Relaxed structures: LaZrAgN

Biaxial strain was applied to LaZrAgN in the (100) plane. Positive strain is tensile. Indices refer to the conventional cell of the ordered crystal (Cmcm). The atoms and the rest of the lattice relaxed, so that the only stress is the imposed one.

LaZrAgN (Cmcm), relaxed in PBEsol (VASP):
{"group": "Cmcm", "cell": {"a": 3.469, "b": 19.276, "c": 4.526}, "sites": [["Ag", "4c", 0, 0.4555, 0.75], ["La", "4c", 0, 0.1085, 0.75], ["N", "4c", 0, 0.2916, 0.25], ["Zr", "4c", 0, 0.2825, 0.75]]}

LaZrAgN (Cmcm), -2% biaxial strain in the (100) plane, relaxed in r2SCAN (VASP):
{"group": "Cmcm", "cell": {"a": 3.576, "b": 19.259, "c": 4.461}, "sites": [["Ag", "4c", 0, 0.4551, 0.75], ["La", "4c", 0, 0.1077, 0.75], ["N", "4c", 0, 0.2913, 0.25], ["Zr", "4c", 0, 0.2825, 0.75]]}

LaZrAgN (Cmcm), -2% biaxial strain in the (100) plane, relaxed in PBEsol (VASP):
{"group": "Cmcm", "cell": {"a": 3.535, "b": 18.89, "c": 4.436}, "sites": [["Ag", "4c", 0, 0.4548, 0.75], ["La", "4c", 0, 0.1073, 0.75], ["N", "4c", 0, 0.292, 0.25], ["Zr", "4c", 0, 0.2827, 0.75]]}

LaZrAgN (Cmcm), -1% biaxial strain in the (100) plane, relaxed in r2SCAN (VASP):
{"group": "Cmcm", "cell": {"a": 3.543, "b": 19.455, "c": 4.506}, "sites": [["Ag", "4c", 0, 0.4555, 0.75], ["La", "4c", 0, 0.1084, 0.75], ["N", "4c", 0, 0.2911, 0.25], ["Zr", "4c", 0, 0.2824, 0.75]]}

LaZrAgN (Cmcm), -1% biaxial strain in the (100) plane, relaxed in PBEsol (VASP):
{"group": "Cmcm", "cell": {"a": 3.501, "b": 19.083, "c": 4.481}, "sites": [["Ag", "4c", 0, 0.4551, 0.75], ["La", "4c", 0, 0.1079, 0.75], ["N", "4c", 0, 0.2918, 0.25], ["Zr", "4c", 0, 0.2826, 0.75]]}

LaZrAgN (Cmcm), +1% biaxial strain in the (100) plane, relaxed in r2SCAN (VASP):
{"group": "Cmcm", "cell": {"a": 3.487, "b": 19.848, "c": 4.597}, "sites": [["Ag", "4c", 0, 0.4563, 0.75], ["La", "4c", 0, 0.1098, 0.75], ["N", "4c", 0, 0.2907, 0.25], ["Zr", "4c", 0, 0.2819, 0.75]]}

LaZrAgN (Cmcm), +1% biaxial strain in the (100) plane, relaxed in PBEsol (VASP):
{"group": "Cmcm", "cell": {"a": 3.442, "b": 19.469, "c": 4.571}, "sites": [["Ag", "4c", 0, 0.4558, 0.75], ["La", "4c", 0, 0.1091, 0.75], ["N", "4c", 0, 0.2914, 0.25], ["Zr", "4c", 0, 0.2822, 0.75]]}

LaZrAgN (Cmcm), +2% biaxial strain in the (100) plane, relaxed in r2SCAN (VASP):
{"group": "Cmcm", "cell": {"a": 3.463, "b": 20.045, "c": 4.643}, "sites": [["Ag", "4c", 0, 0.4566, 0.75], ["La", "4c", 0, 0.1106, 0.75], ["N", "4c", 0, 0.2905, 0.25], ["Zr", "4c", 0, 0.2815, 0.75]]}

LaZrAgN (Cmcm), +2% biaxial strain in the (100) plane, relaxed in PBEsol (VASP):
{"group": "Cmcm", "cell": {"a": 3.418, "b": 19.661, "c": 4.617}, "sites": [["Ag", "4c", 0, 0.4561, 0.75], ["La", "4c", 0, 0.1098, 0.75], ["N", "4c", 0, 0.2912, 0.25], ["Zr", "4c", 0, 0.2818, 0.75]]}

LaZrAgN (Cmcm), +2% biaxial strain in the (100) plane, other dimensions held, relaxed in r2SCAN (VASP):
{"group": "Cmcm", "cell": {"a": 3.514, "b": 20.045, "c": 4.643}, "sites": [["Ag", "4c", 0, 0.4564, 0.75], ["La", "4c", 0, 0.1107, 0.75], ["N", "4c", 0, 0.2903, 0.25], ["Zr", "4c", 0, 0.2811, 0.75]]}

LaZrAgN (Cmcm), +2% biaxial strain in the (100) plane, other dimensions held, relaxed in PBEsol (VASP):
{"group": "Cmcm", "cell": {"a": 3.469, "b": 19.661, "c": 4.617}, "sites": [["Ag", "4c", 0, 0.4559, 0.75], ["La", "4c", 0, 0.1099, 0.75], ["N", "4c", 0, 0.2911, 0.25], ["Zr", "4c", 0, 0.2815, 0.75]]}
